Relaxed structures: SnGeO4

Biaxial strain was applied to SnGeO4 in the (001) plane. Positive strain is tensile. The atoms and the rest of the lattice relaxed, so that the only stress is the imposed one.

SnGeO4 (I41md), relaxed in revPBE+D3 (SIESTA):
{"group": "I4_1md", "cell": {"a": 6.633, "c": 6.22}, "sites": [["Ge", "4a", 0, 0, 0.752], ["O", "8b", 0, 0.3059, 0.7662], ["O", "8b", 0, 0.3102, 0.233], ["Sn", "4a", 0, 0, 0.2497]]}

SnGeO4 (I41md), -1.5% biaxial strain in the (001) plane, relaxed in PBEsol (VASP):
{"group": "I4_1md", "cell": {"a": 6.429, "c": 6.168}, "sites": [["Ge", "4a", 0, 0, 0.7524], ["O", "8b", 0, 0.3046, 0.7663], ["O", "8b", 0, 0.3101, 0.2326], ["Sn", "4a", 0, 0, 0.2498]]}

SnGeO4 (I41md), -1.5% biaxial strain in the (001) plane, relaxed in revPBE+D3 (SIESTA):
{"group": "I4_1md", "cell": {"a": 6.533, "c": 6.28}, "sites": [["Ge", "4a", 0, 0, 0.7521], ["O", "8b", 0, 0.305, 0.7658], ["O", "8b", 0, 0.3102, 0.2332], ["Sn", "4a", 0, 0, 0.2499]]}

SnGeO4 (I41md), +1.5% biaxial strain in the (001) plane, relaxed in PBEsol (VASP):
{"group": "I4_1md", "cell": {"a": 6.625, "c": 6.051}, "sites": [["Ge", "4a", 0, 0, 0.7521], ["O", "8b", 0, 0.3072, 0.7671], ["O", "8b", 0, 0.3104, 0.2322], ["Sn", "4a", 0, 0, 0.2494]]}

SnGeO4 (I41md), +1.5% biaxial strain in the (001) plane, relaxed in revPBE+D3 (SIESTA):
{"group": "I4_1md", "cell": {"a": 6.732, "c": 6.167}, "sites": [["Ge", "4a", 0, 0, 0.7519], ["O", "8b", 0, 0.3074, 0.7666], ["O", "8b", 0, 0.3105, 0.2327], ["Sn", "4a", 0, 0, 0.2495]]}

SnGeO4 (I41md), +3% biaxial strain in the (001) plane, relaxed in PBEsol (VASP):
{"group": "I4_1md", "cell": {"a": 6.723, "c": 6.004}, "sites": [["Ge", "4a", 0, 0, 0.752], ["O", "8b", 0, 0.309, 0.7675], ["O", "8b", 0, 0.311, 0.232], ["Sn", "4a", 0, 0, 0.2492]]}

SnGeO4 (I41md), +3% biaxial strain in the (001) plane, relaxed in PBE (GPAW):
{"group": "I4_1md", "cell": {"a": 6.8, "c": 6.042}, "sites": [["Ge", "4a", 0, 0, 0.7519], ["O", "8b", 0, 0.3099, 0.7664], ["O", "8b", 0, 0.3113, 0.2332], ["Sn", "4a", 0, 0, 0.2489]]}

SnGeO4 (I41md), +3% biaxial strain in the (001) plane, relaxed in revPBE+D3 (SIESTA):
{"group": "I4_1md", "cell": {"a": 6.832, "c": 6.121}, "sites": [["Ge", "4a", 0, 0, 0.7517], ["O", "8b", 0, 0.3091, 0.7669], ["O", "8b", 0, 0.3112, 0.2326], ["Sn", "4a", 0, 0, 0.2493]]}

SnGeO4 (I41md), +3% biaxial strain in the (001) plane, other dimensions held, relaxed in PBEsol (VASP):
{"group": "I4_1md", "cell": {"a": 6.723, "c": 6.106}, "sites": [["Ge", "4a", 0, 0, 0.7522], ["O", "8b", 0, 0.3095, 0.7673], ["O", "8b", 0, 0.3116, 0.2321], ["Sn", "4a", 0, 0, 0.249]]}

SnGeO4 (I41md), +3% biaxial strain in the (001) plane, other dimensions held, relaxed in revPBE+D3 (SIESTA):
{"group": "I4_1md", "cell": {"a": 6.832, "c": 6.22}, "sites": [["Ge", "4a", 0, 0, 0.7518], ["O", "8b", 0, 0.3095, 0.7668], ["O", "8b", 0, 0.3116, 0.2327], ["Sn", "4a", 0, 0, 0.2492]]}
